Relaxed structures: W3Ge2Si4

Films of W3Ge2Si4 with (100) faces were cut to different thicknesses. Each has the bulk's composition, and bare surfaces. Indices refer to the conventional cell of the ordered crystal (C2/m). On the tetragonal axes of the simpler crystal in which Si and Ge aren't told apart, (100) is of the type {112}. The in-plane lattice was held at the bulk's, and all atoms relaxed.

The (100) surface of W3Ge2Si4 (C2/m), 6.0 Å film, relaxed in PBEsol:
9
Lattice="4.5787 0 0 0 4.5788 0 0 0 18.2173" pbc="T T F"
Si 0 1.575 6.42
W 2.289 2.219 7.273
Si 0 3.426 7.828
Ge 2.289 4.557 8.322
W 0 1.142 9.109
Ge 2.289 2.306 9.895
Si 0 3.437 10.39
W 2.289 0.065 10.944
Si 0 0.709 11.797

The (100) surface of W3Ge2Si4 (C2/m), 11.9 Å film, relaxed in PBEsol:
18
Lattice="4.5787 0 0 0 4.5788 0 0 0 24.1724" pbc="T T F"
Si 0 1.546 6.405
W 2.289 2.201 7.208
Si 0 3.39 7.85
Ge 2.289 4.539 8.256
W 0 1.117 9.133
Ge 2.289 2.261 9.8
Si 0 3.454 10.442
W 2.289 4.563 11.139
Si 0 1.149 11.705
Si 2.289 2.278 12.467
W 0 3.442 13.033
Si 2.289 4.552 13.73
Ge 0 1.166 14.373
W 2.289 2.309 15.039
Ge 0 3.466 15.917
Si 2.289 0.037 16.322
W 0 1.226 16.964
Si 2.289 1.881 17.767

The (100) surface of W3Ge2Si4 (C2/m), 17.9 Å film, relaxed in PBEsol:
27
Lattice="4.5787 0 0 0 4.5788 0 0 0 30.1275" pbc="T T F"
Si 0 1.547 6.395
W 2.289 2.195 7.206
Si 0 3.383 7.852
Ge 2.289 4.533 8.237
W 0 1.113 9.132
Ge 2.289 2.251 9.797
Si 0 3.444 10.436
W 2.289 4.557 11.148
Si 0 1.129 11.707
Si 2.289 2.265 12.454
W 0 3.421 13.038
Si 2.289 4.533 13.719
Ge 0 1.139 14.37
W 2.289 2.284 15.064
Ge 0 3.43 15.758
Si 2.289 0.036 16.408
W 0 1.148 17.089
Si 2.289 2.304 17.674
Si 0 3.44 18.42
W 2.289 0.012 18.979
Si 0 1.125 19.692
Ge 2.289 2.318 20.331
W 0 3.456 20.995
Ge 2.289 0.036 21.891
Si 0 1.186 22.275
W 2.289 2.374 22.921
Si 0 3.021 23.733
